Rb3CrH6 (I4/mmm)

This crystal was built from Rb3FeF6 (I4/mmm) by replacing Fe by Mn, then replacing Mn by Cr, then replacing F by H.

The geometry is from PBEsol (VASP, 520 eV cutoff) under symmetry constraints. Values from local-orbital LDA+U (SIESTA; U = 3.5 eV on Cr 3d) follow a separate relaxation.

Computing times, on virtual CPUs of a shared server
Method | k-points | One run
PBEsol (VASP) | 6×6×6 | not given
LDA+U (SIESTA) | 6×6×6 | 62 s on 4 CPUs
One run is the wall time to compute the 10-atom cell from scratch, at fixed geometry with those k-points, plus any analysis of its bands, orbitals and charges, which differs between methods.

A machine-learned potential finds that this structure, once disturbed, distorts and gains at least 40 meV per atom. The spins were started parallel, and another order may lie lower.

The crystal is tetragonal (I4/mmm). Its primitive cell in extended XYZ format, in Å:
10
Lattice="-2.9553 2.9553 4.7711 2.9553 -2.9553 4.7711 2.9553 2.9553 -4.7711" pbc="T T T"
H 1.71 0 0
H 4.201 0 0
H 0 1.71 0
H 0 4.201 0
H 0 0 1.78
H 0 0 7.762
Cr 0 0 0
Rb 0 2.955 2.386
Rb 2.955 0 2.386
Rb 0 0 4.771

Cr has 6 H at 1.71 to 1.78 Å.

Property | Method and value
Band gap (eV) | PBEsol gives 1.80, LDA+U gives 2.59
Formation energy (eV/atom) | PBEsol gives −0.125
Spin moment per atom (μB) | PBEsol gives 0.30, LDA+U gives 0.30
Volume per atom (Å³) | PBEsol gives 16.67, LDA+U gives 15.79

In PBEsol the valence edge is mainly Cr d; the conduction edge is mainly Cr d.